Relaxed structures: Sc3Ni8In

One point defect at a time was put into Sc3Ni8In: Ni-on-Sc antisite (next to 12 Ni and 4 Sc); Ni vacancy (site 1 of 4). The perfect cell has 36 atoms. Its lattice was held, and the atoms relaxed.

A neutral Ni-on-Sc antisite (next to 12 Ni and 4 Sc) in Sc3Ni8In (R3m), 36-atom cell, relaxed in r2SCAN:
36
Lattice="0 8.3772 0 -7.2549 4.1886 0 0 -2.7924 7.9168" pbc="T T T"
Ni -4.837 5.586 0.433
Ni -2.417 1.397 0.453
Ni -0.002 5.585 0.453
In -4.837 2.759 0.952
In -7.234 7 0.95
In -2.439 7 0.95
Ni -2.401 2.784 2.45
Ni -6.04 4.89 2.422
Ni -3.633 4.89 2.422
Ni -4.837 6.98 2.416
Ni -0.017 6.973 2.45
Ni -6.041 9.09 2.445
Ni -3.632 9.09 2.445
Ni -1.224 0.69 2.451
Ni -1.194 4.879 2.451
Sc -4.837 3.018 3.947
Sc -7.061 6.868 3.948
Sc -2.612 6.868 3.948
Ni -0.014 -0.006 4.413
Ni -2.405 4.183 4.413
Ni -4.837 8.383 4.412
Sc -2.422 1.395 4.876
Ni -4.837 5.593 4.94
Sc -7.251 9.772 4.876
Ni -1.213 -0.7 6.366
Ni -4.837 1.398 6.359
Ni -0.005 1.387 6.358
Ni -6.057 3.488 6.351
Ni -3.616 3.488 6.351
Ni -1.206 3.489 6.366
Ni -2.413 5.576 6.358
Ni -6.041 7.686 6.36
Ni -3.632 7.686 6.36
Sc -4.837 5.579 7.681
Sc -7.248 1.4 7.902
Sc -2.425 1.4 7.902

A neutral Ni-on-Sc antisite (next to 12 Ni and 4 Sc) in Sc3Ni8In (R3m), 36-atom cell, relaxed in PBEsol (doubtful: it relaxed to a cell whose proportions differ from the given one's by over 8%):
36
Lattice="0 8.3358 0 -7.219 4.1679 0 0 -2.7786 7.878" pbc="T T T"
Ni -2.403 1.391 0.449
Ni -4.813 5.557 0.432
Ni -0.003 5.559 0.449
In -4.813 2.747 0.946
In -7.198 6.964 0.945
In -2.428 6.964 0.945
Ni -1.218 0.686 2.439
Ni -2.389 2.771 2.438
Ni -6.011 4.865 2.416
Ni -3.614 4.865 2.416
Ni -1.189 4.854 2.439
Ni -4.813 6.945 2.409
Ni -0.017 6.939 2.438
Ni -6.012 9.045 2.433
Ni -3.614 9.045 2.433
Sc -4.813 2.994 3.926
Sc -7.033 6.839 3.927
Sc -2.592 6.839 3.927
Ni -0.012 -0.005 4.39
Ni -2.395 4.163 4.39
Ni -4.813 8.34 4.389
Sc -2.41 1.388 4.854
Ni -4.813 5.564 4.91
Sc -7.216 9.724 4.854
Ni -1.206 -0.696 6.335
Ni -4.813 1.391 6.329
Ni -0.003 1.383 6.327
Ni -6.024 3.472 6.32
Ni -3.601 3.472 6.32
Ni -1.2 3.472 6.335
Ni -2.403 5.551 6.327
Ni -6.012 7.646 6.328
Ni -3.613 7.646 6.328
Sc -4.813 5.552 7.647
Sc -7.212 1.393 7.862
Sc -2.413 1.393 7.862

A neutral Ni vacancy (site 1 of 4) in Sc3Ni8In (R3m), 36-atom cell, relaxed in r2SCAN:
35
Lattice="0 8.3772 0 -7.2549 4.1886 0 0 -2.7924 7.9168" pbc="T T T"
Sc -4.837 8.404 0.005
Ni -2.406 1.397 0.451
Ni -0.012 5.586 0.451
In -4.837 2.82 0.904
In -7.23 6.968 0.917
In -2.443 6.968 0.917
Ni -1.201 0.707 2.446
Ni -2.431 2.787 2.442
Ni -6.02 4.901 2.423
Ni -3.653 4.901 2.423
Ni -1.217 4.895 2.446
Ni -4.837 6.958 2.43
Ni -6.057 9.067 2.437
Ni -3.616 9.067 2.437
Ni -7.242 11.164 2.442
Sc -4.837 2.787 3.819
Sc -0.004 2.794 3.837
Sc -2.414 6.982 3.837
Ni -7.238 4.19 4.414
Ni -2.435 4.19 4.414
Ni -4.837 8.374 4.414
Sc -2.416 1.391 4.921
Sc -4.837 5.597 4.94
Sc -0.002 5.579 4.921
Ni -1.194 -0.704 6.366
Ni -4.837 1.414 6.366
Ni -6.024 3.478 6.379
Ni -3.649 3.478 6.379
Ni -1.224 3.485 6.366
Ni -7.243 5.585 6.373
Ni -2.43 5.585 6.373
Ni -6.053 7.691 6.376
Ni -3.62 7.691 6.376
Sc -2.394 1.382 7.912
Sc -0.024 5.571 7.912

A neutral Ni vacancy (site 1 of 4) in Sc3Ni8In (R3m), 36-atom cell, relaxed in PBEsol (doubtful: it relaxed to a cell whose proportions differ from the given one's by over 8%):
35
Lattice="0 8.3358 0 -7.219 4.1679 0 0 -2.7786 7.878" pbc="T T T"
Sc -4.813 8.364 0
Ni -2.393 1.39 0.448
Ni -0.013 5.558 0.448
In -4.813 2.809 0.904
In -7.191 6.932 0.913
In -2.434 6.932 0.913
Ni -1.196 0.702 2.437
Ni -2.418 2.773 2.431
Ni -5.992 4.875 2.404
Ni -3.633 4.875 2.404
Ni -1.211 4.87 2.437
Ni -4.813 6.926 2.412
Ni -6.026 9.024 2.426
Ni -3.599 9.024 2.426
Ni -7.207 11.109 2.431
Sc -4.813 2.773 3.807
Sc -0.004 2.78 3.821
Sc -2.402 6.948 3.821
Ni -7.196 4.169 4.392
Ni -2.429 4.169 4.392
Ni -4.813 8.332 4.392
Sc -2.404 1.384 4.897
Sc -4.813 5.568 4.911
Sc -0.002 5.552 4.897
Ni -1.19 -0.701 6.331
Ni -4.813 1.407 6.341
Ni -1.217 3.467 6.331
Ni -7.207 5.558 6.34
Ni -2.418 5.558 6.34
Ni -6.023 7.652 6.343
Ni -3.602 7.652 6.343
Ni -5.995 3.461 6.356
Ni -3.631 3.461 6.356
Sc -2.382 1.375 7.872
Sc -0.025 5.543 7.872
